Relaxed structures: Ta2Si

In Ta2Si, one Si atom in 8 was replaced by Sn or Bi. All runs used one cell of 24 atoms, in which the atoms and the lattice relaxed.

Ta2Si (I4/mcm), relaxed in r2SCAN-L (VASP):
{"group": "I4/mcm", "cell": {"a": 6.174, "c": 5.058}, "sites": [["Si", "4a", 0, 0, 0.25], ["Ta", "8h", 0.1635, 0.3365, 0.5]]}

Sn substituting for Si in Ta2Si (I4/mcm), 1 in 8, relaxed in r2SCAN (our DFT code):
{"group": "I422", "cell": {"a": 8.785, "c": 10.218}, "sites": [["Si", "2b", 0, 0, 0.5], ["Si", "4c", 0, 0.5, 0], ["Si", "4d", 0, 0.5, 0.25], ["Si", "4e", 0, 0, 0.2572], ["Sn", "2a", 0, 0, 0], ["Ta", "16k", 0.0864, 0.2523, 0.3757], ["Ta", "16k", 0.0893, 0.2584, 0.8696]]}

Sn substituting for Si in Ta2Si (I4/mcm), 1 in 8, relaxed in PBEsol (our DFT code):
{"group": "I422", "cell": {"a": 8.738, "c": 10.199}, "sites": [["Si", "2b", 0, 0, 0.5], ["Si", "4c", 0, 0.5, 0], ["Si", "4d", 0, 0.5, 0.25], ["Si", "4e", 0, 0, 0.2569], ["Sn", "2a", 0, 0, 0], ["Ta", "16k", 0.0869, 0.2522, 0.3757], ["Ta", "16k", 0.0899, 0.2583, 0.8696]]}

Sn substituting for Si in Ta2Si (I4/mcm), 1 in 8, relaxed in r2SCAN-L (VASP):
{"group": "I422", "cell": {"a": 8.796, "c": 10.235}, "sites": [["Si", "2b", 0, 0, 0.5], ["Si", "4c", 0, 0.5, 0], ["Si", "4d", 0, 0.5, 0.25], ["Si", "4e", 0, 0, 0.2571], ["Sn", "2a", 0, 0, 0], ["Ta", "16k", 0.0866, 0.2523, 0.3758], ["Ta", "16k", 0.0895, 0.2586, 0.8696]]}

Sn substituting for Si in Ta2Si (I4/mcm), 1 in 8, relaxed in r2SCAN+SOC (our DFT code):
{"group": "I422", "cell": {"a": 8.782, "c": 10.216}, "sites": [["Si", "2b", 0, 0, 0.5], ["Si", "4c", 0, 0.5, 0], ["Si", "4d", 0, 0.5, 0.25], ["Si", "4e", 0, 0, 0.2571], ["Sn", "2a", 0, 0, 0], ["Ta", "16k", 0.0867, 0.2524, 0.3757], ["Ta", "16k", 0.0893, 0.2585, 0.8697]]}

Sn substituting for Si in Ta2Si (I4/mcm), 1 in 8, relaxed in HSE06 (our DFT code):
{"group": "I422", "cell": {"a": 8.784, "c": 10.205}, "sites": [["Si", "2b", 0, 0, 0.5], ["Si", "4c", 0, 0.5, 0], ["Si", "4d", 0, 0.5, 0.25], ["Si", "4e", 0, 0, 0.2569], ["Sn", "2a", 0, 0, 0], ["Ta", "16k", 0.0857, 0.2523, 0.3756], ["Ta", "16k", 0.0885, 0.2581, 0.8696]]}

Bi substituting for Si in Ta2Si (I4/mcm), 1 in 8, relaxed in r2SCAN (our DFT code):
{"group": "I422", "cell": {"a": 8.796, "c": 10.285}, "sites": [["Bi", "2a", 0, 0, 0], ["Si", "2b", 0, 0, 0.5], ["Si", "4c", 0, 0.5, 0], ["Si", "4d", 0, 0.5, 0.25], ["Si", "4e", 0, 0, 0.2625], ["Ta", "16k", 0.0866, 0.2529, 0.3762], ["Ta", "16k", 0.0898, 0.2605, 0.8673]]}

Bi substituting for Si in Ta2Si (I4/mcm), 1 in 8, relaxed in PBEsol (our DFT code):
{"group": "I422", "cell": {"a": 8.749, "c": 10.265}, "sites": [["Bi", "2a", 0, 0, 0], ["Si", "2b", 0, 0, 0.5], ["Si", "4c", 0, 0.5, 0], ["Si", "4d", 0, 0.5, 0.25], ["Si", "4e", 0, 0, 0.262], ["Ta", "16k", 0.087, 0.2528, 0.3762], ["Ta", "16k", 0.0905, 0.2604, 0.8673]]}

Bi substituting for Si in Ta2Si (I4/mcm), 1 in 8, relaxed in r2SCAN-L (VASP):
{"group": "I422", "cell": {"a": 8.809, "c": 10.303}, "sites": [["Bi", "2a", 0, 0, 0], ["Si", "2b", 0, 0, 0.5], ["Si", "4c", 0, 0.5, 0], ["Si", "4d", 0, 0.5, 0.25], ["Si", "4e", 0, 0, 0.2627], ["Ta", "16k", 0.0868, 0.253, 0.3763], ["Ta", "16k", 0.09, 0.2608, 0.8673]]}

Bi substituting for Si in Ta2Si (I4/mcm), 1 in 8, relaxed in r2SCAN+SOC (our DFT code):
{"group": "I422", "cell": {"a": 8.787, "c": 10.297}, "sites": [["Bi", "2a", 0, 0, 0], ["Si", "2b", 0, 0, 0.5], ["Si", "4c", 0, 0.5, 0], ["Si", "4d", 0, 0.5, 0.25], ["Si", "4e", 0, 0, 0.2626], ["Ta", "16k", 0.0868, 0.253, 0.3762], ["Ta", "16k", 0.0897, 0.2605, 0.8676]]}

Bi substituting for Si in Ta2Si (I4/mcm), 1 in 8, relaxed in HSE06 (our DFT code):
{"group": "I422", "cell": {"a": 8.79, "c": 10.278}, "sites": [["Bi", "2a", 0, 0, 0], ["Si", "2b", 0, 0, 0.5], ["Si", "4c", 0, 0.5, 0], ["Si", "4d", 0, 0.5, 0.25], ["Si", "4e", 0, 0, 0.2621], ["Ta", "16k", 0.0858, 0.2528, 0.3762], ["Ta", "16k", 0.0888, 0.2601, 0.8674]]}
